Relaxed structures: Ga5PAs2Sb2

In Ga5PAs2Sb2, every Ga atom was replaced by Al or In. Each began in the structure of Ga5PAs2Sb2, and the atoms and the lattice relaxed within its symmetry.

In5PAs2Sb2 (Cm), relaxed in PBE (VASP):
{"group": "Cm", "cell": {"a": 23.217, "b": 4.47, "c": 6.314, "beta": 105.76}, "sites": [["As", "2a", 0.0984, 0, 0.8451], ["As", "2a", 0.3017, 0, 0.0536], ["In", "2a", 0.1003, 0.5, 0.6082], ["In", "2a", 0.1993, 0, 0.1772], ["In", "2a", 0.3096, 0.5, 0.8208], ["In", "2a", 0.3939, 0, 0.4192], ["In", "2a", 0.4968, 0.5, 0.9738], ["P", "2a", 0.3995, 0.5, 0.6496], ["Sb", "2a", 0.2046, 0.5, 0.4556], ["Sb", "2a", 0.4958, 0, 0.247]]}

Al5PAs2Sb2 (Cm), held on the lattice of Ga5PAs2Sb2, relaxed in PBE (VASP):
{"group": "Cm", "cell": {"a": 21.614, "b": 4.165, "c": 5.879, "beta": 105.76}, "sites": [["Al", "2a", 0.1001, 0.5, 0.6117], ["Al", "2a", 0.1998, 0, 0.1741], ["Al", "2a", 0.3105, 0.5, 0.8224], ["Al", "2a", 0.3932, 0, 0.4212], ["Al", "2a", 0.4963, 0.5, 0.9696], ["As", "2a", 0.0984, 0, 0.8459], ["As", "2a", 0.3023, 0, 0.0536], ["P", "2a", 0.3992, 0.5, 0.6494], ["Sb", "2a", 0.2048, 0.5, 0.4557], ["Sb", "2a", 0.4954, 0, 0.2465]]}
